Crystal record: Ti3Nb2MoSi2 (C2)

This crystal was derived from V5MoSi2 (P-4m2) by replacing V by Nb, then replacing 60% of the Nb by Ti in an ordered pattern.

How was it computed?
VASP relaxed the cell in r2SCAN, with PBE PAW potentials (Si, Ti_sv, Nb_sv, Mo_sv), a 450 eV cutoff, Gaussian smearing of 0.1 eV. A copy was also relaxed with PBEsol (VASP) and the machine-learned potential PET-MAD-S 1.6.

Computing times, on virtual CPUs of a shared Intel Xeon server
Method | k-points | One run
r2SCAN (VASP) | 8×8×8 | not given
r2SCAN (GPAW) | 8×8×8 | 5.7 min on 8 CPUs
PBEsol (VASP) | 8×8×8 | not given
PET-MAD-S 1.6 | n/a | under 1 s on 1 CPU
One run is the wall time to compute the 8-atom cell from scratch, at fixed geometry with those k-points, plus any analysis of its bands, orbitals and charges, which differs between methods.

The density of states is a broadened average over interpolated bands, and can be 20% or more from the value at the Fermi level itself.

Where are the atoms?
The crystal is monoclinic (C2). Its primitive cell in fractional coordinates:
a, b, c = 4.993, 4.993, 5.011 Å; α, β, γ = 90.09°, 90.09°, 90.09°
Si 0.9983 0.4981 0.7486
Si 0.5019 0.0017 0.2514
Ti 0.9937 0.0063 0
Ti 0.2494 0.4955 0.2597
Ti 0.5045 0.7506 0.7403
Nb 0.7512 0.5013 0.251
Nb 0.4987 0.2488 0.749
Mo 0.0023 0.9977 0.5

What does the calculation predict?
Formation energy (eV/atom): r2SCAN gives −0.460, PBEsol gives −0.489, PET-MAD-S 1.6 gives −0.501
Volume per atom (Å³): r2SCAN gives 15.62, PBEsol gives 15.23, PET-MAD-S 1.6 gives 15.50
Bulk modulus (GPa): PET-MAD-S 1.6 gives 147
Density of states within 0.4 eV of E_F (states/eV per atom): r2SCAN gives 1.08, PBEsol gives 1.15

It has no band gap in r2SCAN, and the states at the Fermi level are mainly Ti d and Nb d.

What is known of its stability?
At 0 K, PET-MAD-S 1.6 finds no imaginary vibration in a supercell of 64 atoms. Its r2SCAN energy of mixing from Nb5MoSi2 and Ti5MoSi2 in the P-4m2 structure is −8 meV/atom.